Relaxed structures: BaHfN2

In BaHfN2, one Hf atom in 8 was replaced by Ti, In or Ta. All runs used one cell of 32 atoms, in which the atoms and the lattice relaxed.

BaHfN2 (P4/nmm), relaxed in r2SCAN+rVV10:
{"group": "P4/nmm", "origin": 2, "cell": {"a": 4.123, "c": 8.341}, "sites": [["Ba", "2c", 0.25, 0.25, 0.3482], ["Hf", "2c", 0.25, 0.25, 0.9144], ["N", "2a", 0.25, 0.75, 0], ["N", "2c", 0.25, 0.25, 0.6778]]}

BaHfN2 (P4/nmm), relaxed in HSE06:
{"group": "P4/nmm", "origin": 2, "cell": {"a": 4.122, "c": 8.414}, "sites": [["Ba", "2c", 0.25, 0.25, 0.3498], ["Hf", "2c", 0.25, 0.25, 0.9135], ["N", "2a", 0.25, 0.75, 0], ["N", "2c", 0.25, 0.25, 0.6783]]}

Ti substituting for Hf in BaHfN2 (P4/nmm), 1 in 8, relaxed in r2SCAN:
{"group": "I4mm", "cell": {"a": 8.23, "c": 16.701}, "sites": [["Ba", "2a", 0, 0, 0.1727], ["Ba", "2a", 0, 0, 0.6747], ["Ba", "4b", 0, 0.5, 0.1746], ["Ba", "8c", 0.2488, 0.2488, 0.3279], ["Hf", "2a", 0, 0, 0.9578], ["Hf", "4b", 0, 0.5, 0.4568], ["Hf", "8c", 0.2475, 0.2475, 0.5419], ["N", "2a", 0, 0, 0.349], ["N", "2a", 0, 0, 0.8396], ["N", "4b", 0, 0.5, 0.3387], ["N", "8c", 0.25, 0.25, 0.6605], ["N", "8d", 0, 0.2458, 0.4968], ["N", "8d", 0, 0.2508, 0.0001], ["Ti", "2a", 0, 0, 0.4572]]}

Ti substituting for Hf in BaHfN2 (P4/nmm), 1 in 8, relaxed in PBEsol:
{"group": "I4mm", "cell": {"a": 8.176, "c": 16.52}, "sites": [["Ba", "2a", 0, 0, 0.1729], ["Ba", "2a", 0, 0, 0.6751], ["Ba", "4b", 0, 0.5, 0.1745], ["Ba", "8c", 0.2485, 0.2485, 0.3282], ["Hf", "2a", 0, 0, 0.958], ["Hf", "4b", 0, 0.5, 0.4568], ["Hf", "8c", 0.2474, 0.2474, 0.5419], ["N", "2a", 0, 0, 0.3475], ["N", "2a", 0, 0, 0.8387], ["N", "4b", 0, 0.5, 0.3374], ["N", "8c", 0.2498, 0.2498, 0.6617], ["N", "8d", 0, 0.2454, 0.4961], ["N", "8d", 0, 0.2508, 0.0004], ["Ti", "2a", 0, 0, 0.457]]}

Ti substituting for Hf in BaHfN2 (P4/nmm), 1 in 8, relaxed in r2SCAN+rVV10:
{"group": "I4mm", "cell": {"a": 8.21, "c": 16.593}, "sites": [["Ba", "2a", 0, 0, 0.1731], ["Ba", "2a", 0, 0, 0.6746], ["Ba", "4b", 0, 0.5, 0.1743], ["Ba", "8c", 0.2488, 0.2488, 0.328], ["Hf", "2a", 0, 0, 0.9578], ["Hf", "4b", 0, 0.5, 0.4568], ["Hf", "8c", 0.2475, 0.2475, 0.542], ["N", "2a", 0, 0, 0.3482], ["N", "2a", 0, 0, 0.8391], ["N", "4b", 0, 0.5, 0.338], ["N", "8c", 0.25, 0.25, 0.6612], ["N", "8d", 0, 0.2457, 0.4967], ["N", "8d", 0, 0.2508, 0.0002], ["Ti", "2a", 0, 0, 0.4571]]}

Ti substituting for Hf in BaHfN2 (P4/nmm), 1 in 8, relaxed in HSE06:
{"group": "I4mm", "cell": {"a": 8.208, "c": 16.734}, "sites": [["Ba", "2a", 0, 0, 0.1729], ["Ba", "2a", 0, 0, 0.6754], ["Ba", "4b", 0, 0.5, 0.1751], ["Ba", "8c", 0.2487, 0.2487, 0.3276], ["Hf", "2a", 0, 0, 0.9574], ["Hf", "4b", 0, 0.5, 0.4563], ["Hf", "8c", 0.2473, 0.2473, 0.5423], ["N", "2a", 0, 0, 0.3497], ["N", "2a", 0, 0, 0.8394], ["N", "4b", 0, 0.5, 0.3383], ["N", "8c", 0.2499, 0.2499, 0.1608], ["N", "8d", 0, 0.2454, 0.4965], ["N", "8d", 0, 0.2508, 0.0001], ["Ti", "2a", 0, 0, 0.4567]]}

In substituting for Hf in BaHfN2 (P4/nmm), 1 in 8, spin-polarized, relaxed in r2SCAN:
{"group": "I4mm", "cell": {"a": 8.274, "c": 16.809}, "sites": [["Ba", "2a", 0, 0, 0.1723], ["Ba", "2a", 0, 0, 0.6697], ["Ba", "4b", 0, 0.5, 0.1739], ["Ba", "8c", 0.2489, 0.2489, 0.3258], ["Hf", "2a", 0, 0, 0.9572], ["Hf", "4b", 0, 0.5, 0.4586], ["Hf", "8c", 0.2497, 0.2497, 0.543], ["In", "2a", 0, 0, 0.4527], ["N", "2a", 0, 0, 0.327], ["N", "2a", 0, 0, 0.8382], ["N", "4b", 0, 0.5, 0.3399], ["N", "8c", 0.2493, 0.2493, 0.1612], ["N", "8d", 0, 0.2484, 0.9992], ["N", "8d", 0, 0.2571, 0.5054]]}

In substituting for Hf in BaHfN2 (P4/nmm), 1 in 8, spin-polarized, relaxed in PBEsol:
{"group": "I4mm", "cell": {"a": 8.22, "c": 16.639}, "sites": [["Ba", "2a", 0, 0, 0.1727], ["Ba", "2a", 0, 0, 0.6695], ["Ba", "4b", 0, 0.5, 0.1738], ["Ba", "8c", 0.2489, 0.2489, 0.3257], ["Hf", "2a", 0, 0, 0.9568], ["Hf", "4b", 0, 0.5, 0.4585], ["Hf", "8c", 0.2499, 0.2499, 0.5431], ["In", "2a", 0, 0, 0.4517], ["N", "2a", 0, 0, 0.3254], ["N", "2a", 0, 0, 0.8369], ["N", "4b", 0, 0.5, 0.3387], ["N", "8c", 0.2492, 0.2492, 0.1625], ["N", "8d", 0, 0.2484, 0.9991], ["N", "8d", 0, 0.2572, 0.5059]]}

In substituting for Hf in BaHfN2 (P4/nmm), 1 in 8, spin-polarized, relaxed in r2SCAN+rVV10:
{"group": "I4mm", "cell": {"a": 8.252, "c": 16.707}, "sites": [["Ba", "2a", 0, 0, 0.1718], ["Ba", "2a", 0, 0, 0.6697], ["Ba", "4b", 0, 0.5, 0.1738], ["Ba", "8c", 0.2488, 0.2488, 0.3259], ["Hf", "2a", 0, 0, 0.9571], ["Hf", "4b", 0, 0.5, 0.4585], ["Hf", "8c", 0.2497, 0.2497, 0.543], ["In", "2a", 0, 0, 0.4527], ["N", "2a", 0, 0, 0.3265], ["N", "2a", 0, 0, 0.8375], ["N", "4b", 0, 0.5, 0.3393], ["N", "8c", 0.2492, 0.2492, 0.1618], ["N", "8d", 0, 0.2484, 0.9992], ["N", "8d", 0, 0.2569, 0.5054]]}

Ta substituting for Hf in BaHfN2 (P4/nmm), 1 in 8, spin-polarized, relaxed in r2SCAN:
{"group": "I4mm", "cell": {"a": 8.252, "c": 16.708}, "sites": [["Ba", "2a", 0, 0, 0.1737], ["Ba", "2a", 0, 0, 0.6758], ["Ba", "4b", 0, 0.5, 0.175], ["Ba", "8c", 0.2485, 0.2485, 0.8263], ["Hf", "2a", 0, 0, 0.9587], ["Hf", "4b", 0, 0.5, 0.4574], ["Hf", "8c", 0.2494, 0.2494, 0.5419], ["N", "2a", 0, 0, 0.3471], ["N", "2a", 0, 0, 0.8401], ["N", "4b", 0, 0.5, 0.3394], ["N", "8c", 0.2499, 0.2499, 0.6602], ["N", "8d", 0, 0.2451, 0.4965], ["N", "8d", 0, 0.2509, 0.0008], ["Ta", "2a", 0, 0, 0.4586]]}

Ta substituting for Hf in BaHfN2 (P4/nmm), 1 in 8, spin-polarized, relaxed in PBEsol:
{"group": "I4mm", "cell": {"a": 8.202, "c": 16.518}, "sites": [["Ba", "2a", 0, 0, 0.1737], ["Ba", "2a", 0, 0, 0.6758], ["Ba", "4b", 0, 0.5, 0.1749], ["Ba", "8c", 0.2485, 0.2485, 0.8265], ["Hf", "2a", 0, 0, 0.9589], ["Hf", "4b", 0, 0.5, 0.4574], ["Hf", "8c", 0.2494, 0.2494, 0.5419], ["N", "2a", 0, 0, 0.3454], ["N", "2a", 0, 0, 0.839], ["N", "4b", 0, 0.5, 0.3381], ["N", "8c", 0.2499, 0.2499, 0.6616], ["N", "8d", 0, 0.2452, 0.4961], ["N", "8d", 0, 0.2509, 0.001], ["Ta", "2a", 0, 0, 0.4585]]}

Ta substituting for Hf in BaHfN2 (P4/nmm), 1 in 8, spin-polarized, relaxed in r2SCAN+rVV10:
{"group": "I4mm", "cell": {"a": 8.233, "c": 16.602}, "sites": [["Ba", "2a", 0, 0, 0.1738], ["Ba", "2a", 0, 0, 0.6756], ["Ba", "4b", 0, 0.5, 0.1747], ["Ba", "8c", 0.2485, 0.2485, 0.8264], ["Hf", "2a", 0, 0, 0.9587], ["Hf", "4b", 0, 0.5, 0.4573], ["Hf", "8c", 0.2494, 0.2494, 0.5419], ["N", "2a", 0, 0, 0.3463], ["N", "2a", 0, 0, 0.8396], ["N", "4b", 0, 0.5, 0.3388], ["N", "8c", 0.2499, 0.2499, 0.6609], ["N", "8d", 0, 0.2451, 0.4964], ["N", "8d", 0, 0.2509, 0.0008], ["Ta", "2a", 0, 0, 0.4585]]}
